Relaxed structures: BPO4

In BPO4, every B atom was replaced by Al or Ga. Each began in the structure of BPO4, and the atoms and the lattice relaxed within its symmetry.

BPO4 (I-4), relaxed in BLYP (our DFT code):
{"group": "I-4", "cell": {"a": 4.491, "c": 6.741}, "sites": [["B", "2c", 0, 0.5, 0.25], ["O", "8g", 0.1256, 0.7418, 0.1269], ["P", "2a", 0, 0, 0]]}

BPO4 (I-4), relaxed in PBEsol (SIESTA):
{"group": "I-4", "cell": {"a": 4.282, "c": 6.671}, "sites": [["B", "2c", 0, 0.5, 0.25], ["O", "8g", 0.1554, 0.7396, 0.1272], ["P", "2a", 0, 0, 0]]}

AlPO4 (I-4), relaxed in PBE (VASP):
{"group": "I-4", "cell": {"a": 5.094, "c": 7.457}, "sites": [["Al", "2c", 0, 0.5, 0.25], ["O", "8g", 0.0903, 0.7689, 0.1175], ["P", "2a", 0, 0, 0]]}

AlPO4 (I-4), relaxed in BLYP (our DFT code):
{"group": "I-4", "cell": {"a": 5.165, "c": 7.496}, "sites": [["Al", "2c", 0, 0.5, 0.25], ["O", "8g", 0.0802, 0.7684, 0.1175], ["P", "2a", 0, 0, 0]]}

GaPO4 (I-4), relaxed in PBE (VASP):
{"group": "I-4", "cell": {"a": 4.999, "c": 7.492}, "sites": [["Ga", "2c", 0, 0.5, 0.25], ["O", "8g", 0.1315, 0.7791, 0.1151], ["P", "2a", 0, 0, 0]]}

GaPO4 (I-4), relaxed in BLYP (our DFT code):
{"group": "I-4", "cell": {"a": 5.083, "c": 7.538}, "sites": [["Ga", "2c", 0, 0.5, 0.25], ["O", "8g", 0.1229, 0.7786, 0.115], ["P", "2a", 0, 0, 0]]}

GaPO4 (I-4), relaxed in PBEsol (SIESTA):
{"group": "I-4", "cell": {"a": 4.768, "c": 7.415}, "sites": [["Ga", "2c", 0, 0.5, 0.25], ["O", "8g", 0.1641, 0.7821, 0.1159], ["P", "2a", 0, 0, 0]]}
